Relaxed structures: Na2PdS2

In Na2PdS2, every Na atom was replaced by Li, K or Rb. Each began in the structure of Na2PdS2, and the atoms and the lattice relaxed within its symmetry.

Na2PdS2 (Cmc21), relaxed in vdW-DF-C09 (SIESTA):
{"group": "Cmc2_1", "cell": {"a": 3.553, "b": 10.28, "c": 10.76}, "sites": [["Na", "4a", 0, 0.0667, 0.002], ["Na", "4a", 0, 0.3278, 0.7858], ["Pd", "4a", 0, 0.3643, 0.1246], ["S", "4a", 0, 0.0481, 0.7439], ["S", "4a", 0, 0.221, 0.503]]}

Li2PdS2 (Cmc21), unstable to distortion according to a learned potential, relaxed in vdW-DF-C09 (SIESTA):
{"group": "Cmc2_1", "cell": {"a": 3.508, "b": 9.091, "c": 9.963}, "sites": [["Li", "4a", 0, 0.0552, 0.0084], ["Li", "4a", 0, 0.3303, 0.7865], ["Pd", "4a", 0, 0.3531, 0.1223], ["S", "4a", 0, 0.0468, 0.7528], ["S", "4a", 0, 0.2439, 0.4892]]}

K2PdS2 (Cmc21), relaxed in PBEsol (VASP):
{"group": "Cmc2_1", "cell": {"a": 3.612, "b": 11.469, "c": 11.745}, "sites": [["K", "4a", 0, 0.0775, 0.9947], ["K", "4a", 0, 0.3297, 0.788], ["Pd", "4a", 0, 0.3713, 0.1258], ["S", "4a", 0, 0.0528, 0.7314], ["S", "4a", 0, 0.203, 0.5194]]}

K2PdS2 (Cmc21), relaxed in vdW-DF-C09 (SIESTA):
{"group": "Cmc2_1", "cell": {"a": 3.616, "b": 11.393, "c": 11.669}, "sites": [["K", "4a", 0, 0.0744, 0.9964], ["K", "4a", 0, 0.3263, 0.7863], ["Pd", "4a", 0, 0.371, 0.1259], ["S", "4a", 0, 0.05, 0.7342], ["S", "4a", 0, 0.2059, 0.5165]]}

Rb2PdS2 (Cmc21), relaxed in vdW-DF-C09 (SIESTA):
{"group": "Cmc2_1", "cell": {"a": 3.647, "b": 11.882, "c": 12.077}, "sites": [["Pd", "4a", 0, 0.3725, 0.1264], ["Rb", "4a", 0, 0.077, 0.9939], ["Rb", "4a", 0, 0.3269, 0.7869], ["S", "4a", 0, 0.052, 0.7303], ["S", "4a", 0, 0.2013, 0.5217]]}
